Relaxed structures: RuAl12

Films of RuAl12 with (001) faces were cut to different thicknesses. Each has the bulk's composition, and bare surfaces. The in-plane lattice was held at the bulk's, and all atoms relaxed.

RuAl12 (Im-3), relaxed in PBEsol:
{"group": "Im-3", "cell": {"a": 7.468}, "sites": [["Al", "24g", 0, 0.308, 0.1886], ["Ru", "2a", 0, 0, 0]]}

RuAl12 (Im-3), relaxed in r2SCAN+rVV10:
{"group": "Im-3", "cell": {"a": 7.454}, "sites": [["Al", "24g", 0, 0.3074, 0.1892], ["Ru", "2a", 0, 0, 0]]}

The (001) surface of RuAl12 (Im-3), 3.7 Å film, relaxed in r2SCAN:
13
Lattice="7.4642 0 0 0 7.4642 0 0 0 15.8722" pbc="T T F"
Al 1.332 0 6.557
Al 6.132 0 6.557
Al 3.732 1.418 6.594
Al 3.732 6.046 6.594
Al 1.51 2.379 7.936
Al 5.954 2.379 7.936
Ru 3.732 3.732 7.936
Al 1.51 5.086 7.936
Al 5.954 5.086 7.936
Al 1.332 0 9.316
Al 6.132 0 9.316
Al 3.732 1.418 9.278
Al 3.732 6.046 9.278

The (001) surface of RuAl12 (Im-3), 3.7 Å film, relaxed in PBEsol:
13
Lattice="7.4679 0 0 0 7.4679 0 0 0 15.8722" pbc="T T F"
Al 1.334 0 6.559
Al 6.133 0 6.559
Al 3.734 1.44 6.587
Al 3.734 6.028 6.587
Al 1.491 2.384 7.936
Al 5.976 2.384 7.936
Ru 3.734 3.734 7.936
Al 1.491 5.084 7.936
Al 5.976 5.084 7.936
Al 1.334 0 9.313
Al 6.133 0 9.313
Al 3.734 1.44 9.285
Al 3.734 6.028 9.285

The (001) surface of RuAl12 (Im-3), 3.7 Å film, relaxed in r2SCAN+rVV10:
13
Lattice="7.4541 0 0 0 7.4541 0 0 0 15.8722" pbc="T T F"
Al 1.331 0 6.557
Al 6.123 0 6.557
Al 3.727 1.42 6.593
Al 3.727 6.034 6.593
Al 1.506 2.376 7.936
Al 5.948 2.376 7.936
Ru 3.727 3.727 7.936
Al 1.506 5.078 7.936
Al 5.948 5.078 7.936
Al 1.331 0 9.316
Al 6.123 0 9.316
Al 3.727 1.42 9.28
Al 3.727 6.034 9.28

The (001) surface of RuAl12 (Im-3), 7.5 Å film, relaxed in r2SCAN:
26
Lattice="7.4642 0 0 0 7.4642 0 0 0 19.6067" pbc="T T F"
Al 1.328 0 6.683
Al 6.136 0 6.683
Al 3.732 1.424 6.729
Al 3.732 6.04 6.729
Al 1.449 2.39 7.866
Al 6.015 2.39 7.866
Al 1.449 5.075 7.866
Al 6.015 5.075 7.866
Ru 3.732 3.732 8.082
Al 1.427 0 9.397
Al 6.037 0 9.397
Al 3.732 1.451 9.436
Al 3.732 6.014 9.436
Al 0 2.281 10.171
Al 2.305 3.732 10.21
Al 5.159 3.732 10.21
Al 0 5.183 10.171
Ru 0 0 11.525
Al 2.283 1.343 11.741
Al 5.182 1.343 11.741
Al 2.283 6.122 11.741
Al 5.182 6.122 11.741
Al 0 2.308 12.878
Al 2.404 3.732 12.924
Al 5.06 3.732 12.924
Al 0 5.156 12.878

The (001) surface of RuAl12 (Im-3), 7.5 Å film, relaxed in PBEsol:
26
Lattice="7.4679 0 0 0 7.4679 0 0 0 19.6067" pbc="T T F"
Al 1.327 0 6.671
Al 6.141 0 6.671
Al 3.734 1.442 6.711
Al 3.734 6.026 6.711
Al 1.441 2.395 7.855
Al 6.027 2.395 7.855
Al 1.441 5.073 7.855
Al 6.027 5.073 7.855
Ru 3.734 3.734 8.091
Al 1.424 0 9.39
Al 6.044 0 9.39
Al 3.734 1.451 9.431
Al 3.734 6.017 9.431
Al 0 2.283 10.176
Al 2.31 3.734 10.217
Al 5.158 3.734 10.217
Al 0 5.184 10.176
Ru 0 0 11.515
Al 2.293 1.339 11.752
Al 5.175 1.339 11.752
Al 2.293 6.128 11.752
Al 5.175 6.128 11.752
Al 0 2.292 12.895
Al 2.407 3.734 12.935
Al 5.06 3.734 12.935
Al 0 5.176 12.895

The (001) surface of RuAl12 (Im-3), 7.5 Å film, relaxed in r2SCAN+rVV10:
26
Lattice="7.4541 0 0 0 7.4541 0 0 0 19.6067" pbc="T T F"
Al 1.327 0 6.677
Al 6.127 0 6.677
Al 3.727 1.425 6.724
Al 3.727 6.03 6.724
Al 1.446 2.386 7.867
Al 6.008 2.386 7.867
Al 1.446 5.068 7.867
Al 6.008 5.068 7.867
Ru 3.727 3.727 8.085
Al 1.423 0 9.394
Al 6.031 0 9.394
Al 3.727 1.447 9.433
Al 3.727 6.007 9.433
Al 0 2.28 10.174
Al 2.304 3.727 10.213
Al 5.15 3.727 10.213
Al 0 5.174 10.174
Ru 0 0 11.522
Al 2.281 1.341 11.74
Al 5.173 1.341 11.74
Al 2.281 6.113 11.74
Al 5.173 6.113 11.74
Al 0 2.303 12.883
Al 2.4 3.727 12.93
Al 5.054 3.727 12.93
Al 0 5.152 12.883

The (001) surface of RuAl12 (Im-3), 11.2 Å film, relaxed in r2SCAN:
39
Lattice="7.4642 0 0 0 7.4642 0 0 0 23.3412" pbc="T T F"
Al 1.327 0 6.623
Al 6.137 0 6.623
Al 3.732 1.463 6.648
Al 3.732 6.001 6.648
Al 1.447 2.371 7.878
Al 6.018 2.371 7.878
Al 1.447 5.093 7.878
Al 6.018 5.093 7.878
Ru 3.732 3.732 8.07
Al 1.409 0 9.385
Al 6.055 0 9.385
Al 3.732 1.438 9.392
Al 3.732 6.026 9.392
Al 2.328 3.732 10.235
Al 5.136 3.732 10.235
Al 0 2.29 10.253
Al 0 5.175 10.253
Ru 0 0 11.671
Al 2.279 1.4 11.671
Al 5.185 1.4 11.671
Al 2.279 6.064 11.671
Al 5.185 6.064 11.671
Al 0 2.29 13.089
Al 2.328 3.732 13.106
Al 5.136 3.732 13.106
Al 0 5.175 13.089
Al 3.732 1.438 13.949
Al 3.732 6.026 13.949
Al 1.409 0 13.957
Al 6.055 0 13.957
Ru 3.732 3.732 15.271
Al 1.447 2.371 15.464
Al 6.018 2.371 15.464
Al 1.447 5.093 15.464
Al 6.018 5.093 15.464
Al 1.327 0 16.718
Al 6.137 0 16.718
Al 3.732 1.463 16.694
Al 3.732 6.001 16.694

The (001) surface of RuAl12 (Im-3), 11.2 Å film, relaxed in PBEsol:
39
Lattice="7.4679 0 0 0 7.4679 0 0 0 23.3412" pbc="T T F"
Al 1.328 0 6.608
Al 6.139 0 6.608
Al 3.734 1.488 6.626
Al 3.734 5.98 6.626
Al 1.439 2.376 7.867
Al 6.029 2.376 7.867
Al 1.439 5.092 7.867
Al 6.029 5.092 7.867
Ru 3.734 3.734 8.08
Al 1.402 0 9.375
Al 6.066 0 9.375
Al 3.734 1.432 9.379
Al 3.734 6.035 9.379
Al 2.332 3.734 10.241
Al 5.136 3.734 10.241
Al 0 2.295 10.256
Al 0 5.173 10.256
Ru 0 0 11.671
Al 2.286 1.394 11.671
Al 5.182 1.394 11.671
Al 2.286 6.074 11.671
Al 5.182 6.074 11.671
Al 0 2.295 13.085
Al 2.332 3.734 13.1
Al 5.136 3.734 13.1
Al 0 5.173 13.085
Al 1.402 0 13.966
Al 6.066 0 13.966
Al 3.734 1.432 13.962
Al 3.734 6.035 13.962
Ru 3.734 3.734 15.261
Al 1.439 2.376 15.474
Al 6.029 2.376 15.474
Al 1.439 5.092 15.474
Al 6.029 5.092 15.474
Al 1.328 0 16.733
Al 6.139 0 16.733
Al 3.734 1.488 16.716
Al 3.734 5.98 16.716

The (001) surface of RuAl12 (Im-3), 11.2 Å film, relaxed in r2SCAN+rVV10:
39
Lattice="7.4541 0 0 0 7.4541 0 0 0 23.3412" pbc="T T F"
Al 1.327 0 6.622
Al 6.127 0 6.622
Al 3.727 1.464 6.645
Al 3.727 5.991 6.645
Al 1.443 2.368 7.881
Al 6.011 2.368 7.881
Al 1.443 5.086 7.881
Al 6.011 5.086 7.881
Ru 3.727 3.727 8.073
Al 1.405 0 9.385
Al 6.049 0 9.385
Al 3.727 1.433 9.389
Al 3.727 6.021 9.389
Al 2.327 3.727 10.239
Al 5.127 3.727 10.239
Al 0 2.288 10.257
Al 0 5.166 10.257
Ru 0 0 11.671
Al 2.279 1.396 11.671
Al 5.175 1.396 11.671
Al 2.279 6.058 11.671
Al 5.175 6.058 11.671
Al 0 2.288 13.084
Al 2.327 3.727 13.103
Al 5.127 3.727 13.103
Al 0 5.166 13.084
Al 1.405 0 13.956
Al 6.049 0 13.956
Al 3.727 1.433 13.952
Al 3.727 6.021 13.952
Ru 3.727 3.727 15.268
Al 1.443 2.368 15.46
Al 6.011 2.368 15.46
Al 1.443 5.086 15.46
Al 6.011 5.086 15.46
Al 1.327 0 16.719
Al 6.127 0 16.719
Al 3.727 1.464 16.696
Al 3.727 5.991 16.696
